Relaxed structures: LaCu2GaSn

Films of LaCu2GaSn with (100) faces were cut to different thicknesses. Each has the bulk's composition, and bare surfaces. Indices refer to the conventional cell of the ordered crystal (P4/nmm). The in-plane lattice was held at the bulk's, and all atoms relaxed.

LaCu2GaSn (P4/nmm), relaxed in r2SCAN+SOC:
{"group": "P4/nmm", "origin": 2, "cell": {"a": 4.399, "c": 10.249}, "sites": [["Cu", "2a", 0.25, 0.75, 0], ["Cu", "2c", 0.25, 0.25, 0.3871], ["Ga", "2b", 0.25, 0.75, 0.5], ["La", "2c", 0.25, 0.25, 0.7422], ["Sn", "2c", 0.25, 0.25, 0.1362]]}

The (100) surface of LaCu2GaSn (P4/nmm), 4.4 Å film, relaxed in r2SCAN:
10
Lattice="4.4011 0 0 0 10.2418 0 0 0 15.1837" pbc="T T F"
Sn 2.201 8.869 6.135
Ga 0 5.057 6.41
Cu 2.201 6.264 6.537
La 2.201 2.703 6.835
Cu 0 10.143 6.918
Cu 2.201 0.098 8.266
La 0 7.539 8.348
Cu 0 3.978 8.647
Ga 2.201 5.184 8.773
Sn 0 1.373 9.048

The (100) surface of LaCu2GaSn (P4/nmm), 4.4 Å film, relaxed in PBEsol:
10
Lattice="4.3681 0 0 0 10.1069 0 0 0 15.1837" pbc="T T F"
Sn 2.184 8.776 6.112
Ga 0 4.986 6.41
Cu 2.184 6.184 6.533
La 2.184 2.64 6.89
Cu 0 10.052 6.887
Cu 2.184 0.055 8.297
La 0 7.467 8.294
Cu 0 3.923 8.651
Ga 2.184 5.121 8.774
Sn 0 1.331 9.071

The (100) surface of LaCu2GaSn (P4/nmm), 4.4 Å film, relaxed in r2SCAN+SOC:
10
Lattice="4.3999 0 0 0 10.245 0 0 0 15.1837" pbc="T T F"
Sn 2.2 8.87 6.137
Ga 0 5.058 6.411
Cu 2.2 6.265 6.536
La 2.2 2.705 6.834
Cu 0 10.145 6.92
Cu 2.2 0.1 8.264
La 0 7.54 8.349
Cu 0 3.98 8.648
Ga 2.2 5.187 8.772
Sn 0 1.375 9.046

The (100) surface of LaCu2GaSn (P4/nmm), 6.6 Å film, relaxed in r2SCAN:
15
Lattice="4.4011 0 0 0 10.2418 0 0 0 17.3673" pbc="T T F"
Sn 2.201 8.941 6.344
La 2.201 2.604 6.52
Ga 0 5.099 6.492
Cu 2.201 6.323 6.647
Cu 0 10.188 6.621
Cu 2.201 0.002 8.684
Sn 0 1.436 8.684
Cu 0 3.937 8.684
Ga 2.201 4.967 8.684
La 0 7.66 8.684
Cu 2.201 6.323 10.72
Cu 0 10.188 10.746
La 2.201 2.604 10.848
Ga 0 5.099 10.876
Sn 2.201 8.941 11.024

The (100) surface of LaCu2GaSn (P4/nmm), 6.6 Å film, relaxed in PBEsol:
15
Lattice="4.3681 0 0 0 10.1069 0 0 0 17.3673" pbc="T T F"
Sn 2.184 8.809 6.359
La 2.184 2.56 6.537
Ga 0 5.028 6.475
Cu 2.184 6.22 6.635
Cu 0 10.077 6.621
Sn 0 1.432 8.684
Cu 0 3.91 8.684
Ga 2.184 4.916 8.684
La 0 7.559 8.684
Cu 2.184 10.103 8.684
Cu 2.184 6.22 10.733
Cu 0 10.077 10.747
La 2.184 2.56 10.83
Ga 0 5.028 10.893
Sn 2.184 8.809 11.008

The (100) surface of LaCu2GaSn (P4/nmm), 6.6 Å film, relaxed in r2SCAN+SOC:
15
Lattice="4.3999 0 0 0 10.245 0 0 0 17.3673" pbc="T T F"
Sn 2.2 8.944 6.342
La 2.2 2.605 6.522
Ga 0 5.101 6.494
Cu 2.2 6.326 6.647
Cu 0 10.191 6.622
Cu 2.2 0.001 8.684
Sn 0 1.435 8.684
Cu 0 3.936 8.684
Ga 2.2 4.971 8.684
La 0 7.663 8.684
Cu 2.2 6.326 10.72
Cu 0 10.191 10.745
La 2.2 2.605 10.845
Ga 0 5.101 10.874
Sn 2.2 8.944 11.026

The (100) surface of LaCu2GaSn (P4/nmm), 8.7 Å film, relaxed in r2SCAN:
20
Lattice="4.4011 0 0 0 10.2418 0 0 0 19.551" pbc="T T F"
Sn 2.201 8.888 6.09
Ga 0 4.952 6.499
Cu 2.201 6.241 6.537
La 2.201 2.638 6.603
Cu 0 10.129 6.759
Cu 2.201 10.235 8.355
La 0 7.598 8.503
Ga 2.201 5.058 8.684
Cu 0 3.887 8.776
Sn 0 1.337 8.891
Sn 2.201 8.905 10.66
Cu 2.201 6.355 10.775
Ga 0 5.183 10.867
La 2.201 2.644 11.048
Cu 0 0.007 11.196
Cu 2.201 0.112 12.792
La 0 7.604 12.948
Cu 0 4.001 13.014
Ga 2.201 5.29 13.052
Sn 0 1.354 13.461

The (100) surface of LaCu2GaSn (P4/nmm), 8.7 Å film, relaxed in PBEsol:
20
Lattice="4.3681 0 0 0 10.1069 0 0 0 19.551" pbc="T T F"
Sn 2.184 8.752 6.094
Ga 0 4.893 6.494
La 2.184 2.577 6.641
Cu 2.184 6.145 6.555
Cu 0 10.018 6.763
Cu 2.184 10.093 8.349
La 0 7.509 8.506
Ga 2.184 4.988 8.709
Cu 0 3.834 8.758
Sn 0 1.313 8.919
Sn 2.184 8.794 10.632
Ga 0 5.118 10.842
Cu 2.184 6.273 10.793
La 2.184 2.598 11.045
Cu 0 0.013 11.202
Cu 2.184 0.089 12.789
La 0 7.53 12.91
Cu 0 3.962 12.996
Ga 2.184 5.214 13.057
Sn 0 1.355 13.457

The (100) surface of LaCu2GaSn (P4/nmm), 8.7 Å film, relaxed in r2SCAN+SOC:
20
Lattice="4.3999 0 0 0 10.245 0 0 0 19.551" pbc="T T F"
Sn 2.2 8.887 6.094
Ga 0 4.95 6.499
Cu 2.2 6.24 6.536
La 2.2 2.638 6.606
Cu 0 10.13 6.762
Cu 2.2 10.238 8.357
La 0 7.599 8.504
Ga 2.2 5.06 8.683
Cu 0 3.888 8.777
Sn 0 1.339 8.891
Sn 2.2 8.906 10.66
Cu 2.2 6.357 10.774
Ga 0 5.185 10.868
La 2.2 2.646 11.047
Cu 0 0.007 11.194
Cu 2.2 0.115 12.789
La 0 7.607 12.945
Cu 0 4.005 13.015
Ga 2.2 5.295 13.052
Sn 0 1.358 13.457

The (100) surface of LaCu2GaSn (P4/nmm), 10.9 Å film, relaxed in r2SCAN:
25
Lattice="4.4011 0 0 0 10.2418 0 0 0 21.7347" pbc="T T F"
Sn 2.201 8.934 6.213
La 2.201 2.66 6.533
Ga 0 5.065 6.479
Cu 2.201 6.307 6.579
Cu 0 10.196 6.621
La 0 7.657 8.595
Cu 2.201 10.204 8.574
Sn 0 1.402 8.69
Cu 0 3.946 8.7
Ga 2.201 5.079 8.688
La 2.201 2.609 10.867
Ga 0 5.121 10.867
Cu 2.201 6.291 10.867
Sn 2.201 8.859 10.867
Cu 0 10.225 10.867
Sn 0 1.402 13.045
Cu 0 3.946 13.035
Ga 2.201 5.079 13.046
La 0 7.657 13.14
Cu 2.201 10.204 13.16
Cu 0 10.196 15.114
La 2.201 2.66 15.202
Cu 2.201 6.307 15.156
Ga 0 5.065 15.256
Sn 2.201 8.934 15.521

The (100) surface of LaCu2GaSn (P4/nmm), 10.9 Å film, relaxed in PBEsol:
25
Lattice="4.3681 0 0 0 10.1069 0 0 0 21.7347" pbc="T T F"
Sn 2.184 8.814 6.246
Ga 0 5.001 6.478
La 2.184 2.601 6.577
Cu 2.184 6.217 6.593
Cu 0 10.092 6.638
La 0 7.558 8.607
Cu 2.184 10.067 8.598
Sn 0 1.39 8.725
Cu 0 3.904 8.697
Ga 2.184 5.012 8.706
La 2.184 2.576 10.867
Ga 0 5.052 10.867
Cu 2.184 6.201 10.867
Sn 2.184 8.729 10.867
Cu 0 10.079 10.867
Sn 0 1.39 13.01
Cu 0 3.904 13.037
Ga 2.184 5.012 13.029
La 0 7.558 13.128
Cu 2.184 10.067 13.137
Cu 2.184 6.217 15.141
Cu 0 10.092 15.097
La 2.184 2.601 15.158
Ga 0 5.001 15.257
Sn 2.184 8.814 15.489

The (100) surface of LaCu2GaSn (P4/nmm), 10.9 Å film, relaxed in r2SCAN+SOC:
25
Lattice="4.3999 0 0 0 10.245 0 0 0 21.7347" pbc="T T F"
Sn 2.2 8.935 6.215
La 2.2 2.664 6.536
Ga 0 5.068 6.48
Cu 2.2 6.309 6.581
Cu 0 10.196 6.625
La 0 7.658 8.597
Cu 2.2 10.208 8.574
Sn 0 1.403 8.69
Cu 0 3.947 8.7
Ga 2.2 5.081 8.691
La 2.2 2.609 10.867
Ga 0 5.123 10.867
Cu 2.2 6.295 10.867
Sn 2.2 8.863 10.867
Cu 0 10.229 10.867
Sn 0 1.403 13.045
Cu 0 3.947 13.035
Ga 2.2 5.081 13.044
La 0 7.658 13.137
Cu 2.2 10.208 13.161
Cu 0 10.196 15.11
La 2.2 2.664 15.198
Cu 2.2 6.309 15.154
Ga 0 5.068 15.255
Sn 2.2 8.935 15.519
